Relaxed structures: CoCrAs2

Films of CoCrAs2 were cut with (010) or (100) faces. Each has the bulk's composition, and bare surfaces. Indices refer to the conventional cell of the ordered crystal (Pmn21). The in-plane lattice was held at the bulk's, and all atoms relaxed.

The (010) surface of CoCrAs2 (Pmn21), 10.7 Å film, spin-polarized, relaxed in PBEsol:
16
Lattice="5.9495 0 0 0 3.4646 0 0 0 22.9922" pbc="T T F"
As 3.518 0 6.518
Cr 0.047 0 7.331
Co 2.46 1.732 7.643
As 4.695 1.732 8.507
As 1.685 0 9.079
Co 5.356 0 10.161
Cr 3.009 1.732 10.213
As 0.703 1.732 11.148
As 3.677 0 11.844
Cr 0.035 0 12.78
Co 2.382 1.732 12.832
As 4.66 1.732 13.914
As 1.72 0 14.486
Co 5.435 0 15.349
Cr 3.022 1.732 15.661
As 0.544 1.732 16.474

The (100) surface of CoCrAs2 (Pmn21), 10.4 Å film, spin-polarized, relaxed in PBEsol:
24
Lattice="5.3345 0 0 0 5.9495 0 0 0 21.661" pbc="T T F"
As 2.245 1.562 6.5
As 5.068 3.75 6.468
Cr 4.067 0.036 6.556
Co 1.316 5.394 6.91
Co 3.94 2.391 8.177
Cr 1.268 3.004 8.217
As 2.982 4.635 8.241
As 0.275 0.781 8.328
As 2.464 1.691 9.932
As 4.976 3.657 9.956
Co 1.348 5.318 9.958
Cr 4.044 5.942 10.049
Cr 1.29 2.968 11.612
As 0.358 0.682 11.705
Co 3.987 2.343 11.703
As 2.871 4.666 11.729
As 5.059 3.756 13.333
Cr 4.066 0.029 13.444
As 2.352 1.66 13.42
Co 1.395 5.365 13.484
Co 4.018 2.419 14.751
Cr 1.267 3.011 15.105
As 0.266 0.775 15.193
As 3.089 4.537 15.161
